Relaxed structures: YPtBi

The amount of Cu in YPtBi was varied, by putting it in place of one Pt atom in cells of 24 and 12 atoms. In each cell the atoms and the lattice relaxed.

Cu substituting for Pt in YPtBi (F-43m), 12.5% Cu, relaxed in LDA (VASP):
{"group": "F-43m", "cell": {"a": 13.194}, "sites": [["Bi", "16e", 0.123, 0.123, 0.123], ["Bi", "16e", 0.1245, 0.1245, 0.6245], ["Cu", "4a", 0, 0, 0], ["Pt", "4b", 0, 0, 0.5], ["Pt", "24g", 0.0007, 0.25, 0.75], ["Y", "16e", 0.1253, 0.1253, 0.3747], ["Y", "16e", 0.1256, 0.1256, 0.8744]]}

Cu substituting for Pt in YPtBi (F-43m), 25% Cu, relaxed in LDA (VASP):
{"group": "P-43m", "cell": {"a": 6.582}, "sites": [["Bi", "4e", 0.2556, 0.2556, 0.7444], ["Cu", "1b", 0.5, 0.5, 0.5], ["Pt", "3d", 0, 0, 0.5], ["Y", "4e", 0.2479, 0.2479, 0.2479]]}
